Relaxed structures: GeC

One point defect at a time was put into GeC: Ge vacancy; C-on-Ge antisite; Ge interstitial. The perfect cell has 36 atoms. Its lattice was held, and the atoms relaxed.

GeC (P-6m2), relaxed in PBEsol (GPAW):
{"group": "P-6m2", "cell": {"a": 3.21, "c": 5.519}, "sites": [["C", "2h", "1/3", "2/3", 0.1433], ["Ge", "2i", "2/3", "1/3", 0.2778]]}

A neutral Ge vacancy in GeC (P-6m2), 36-atom cell, relaxed in PBEsol (GPAW):
{"group": "R3m", "cell": {"a": 9.63, "c": 16.558}, "sites": [["C", "9b", 0.2097, 0.4194, 0.3464], ["C", "9b", 0.2185, 0.4369, 0.433], ["C", "9b", 0.2193, 0.1097, 0.434], ["C", "9b", 0.2216, 0.1108, 0.0077], ["C", "9b", 0.2216, 0.1108, 0.1024], ["C", "9b", 0.2219, 0.111, 0.3418], ["Ge", "3a", 0, 0, 0.1488], ["Ge", "3a", 0, 0, 0.2975], ["Ge", "3a", 0, 0, 0.4944], ["Ge", "3a", 0, 0, 0.8092], ["Ge", "3a", 0, 0, 0.961], ["Ge", "18c", 0.001, 0.3372, 0.815], ["Ge", "18c", 0.0015, 0.3365, 0.2955]]}

A neutral C-on-Ge antisite in GeC (P-6m2), 36-atom cell, relaxed in PBEsol (GPAW):
{"group": "R3m", "cell": {"a": 9.63, "c": 16.558}, "sites": [["C", "3a", 0, 0, 0.6392], ["C", "9b", 0.1893, 0.0946, 0.6683], ["C", "9b", 0.2163, 0.1082, 0.7649], ["C", "9b", 0.2209, 0.1105, 0.3442], ["C", "9b", 0.2211, 0.1105, 0.0081], ["C", "9b", 0.2211, 0.1105, 0.4402], ["C", "9b", 0.2213, 0.1106, 0.1034], ["Ge", "3a", 0, 0, 0.1496], ["Ge", "3a", 0, 0, 0.2993], ["Ge", "3a", 0, 0, 0.4936], ["Ge", "3a", 0, 0, 0.8146], ["Ge", "3a", 0, 0, 0.9629], ["Ge", "18c", 0.0002, 0.3308, 0.8133], ["Ge", "18c", 0.0025, 0.3292, 0.629]]}

A neutral Ge interstitial in GeC (P-6m2), 36-atom cell, relaxed in PBEsol (GPAW):
37
Lattice="4.815 2.7799 -5.5192 4.815 -2.7799 5.5192 0 -5.5599 -5.5192" pbc="T T T"
C 4.729 -0.991 -9.05
C 3.157 -3.683 -8.995
C 6.336 -3.715 -8.998
C 4.756 -0.92 -7.501
C 3.164 -3.677 -7.435
C 6.387 -3.69 -7.417
Ge 3.067 -1.757 -6.846
Ge 1.588 -4.616 -6.681
Ge 4.77 -4.586 -6.669
Ge 7.988 -4.643 -6.7
Ge 6.345 -1.829 -6.697
Ge 4.818 0.907 -6.682
C 2.895 -0.781 -5.211
Ge 4.702 -4.672 -4.273
Ge 7.958 -4.662 -4.284
Ge 1.53 -4.646 -4.251
Ge 6.404 -1.818 -4.254
Ge 3.754 -2.108 -4.212
Ge 4.698 0.852 -4.241
Ge 1.588 -0.957 -3.68
C 6.306 -3.708 -3.631
C 4.692 -6.461 -3.461
C 7.982 -0.932 -3.477
C 3.128 -3.77 -3.433
C 4.898 -0.901 -3.276
C 6.309 -3.675 -2.094
C 4.774 -6.505 -1.921
C 3.157 -3.711 -1.896
C 8.039 -0.932 -1.927
C 4.872 -0.89 -1.774
C 1.675 -0.938 -1.718
Ge 4.761 -4.647 -1.238
Ge 6.463 -1.866 -1.172
Ge 3.262 -1.867 -1.091
Ge 4.538 -4.795 1.135
Ge 6.321 -1.546 1.172
Ge 3.133 -1.869 1.31
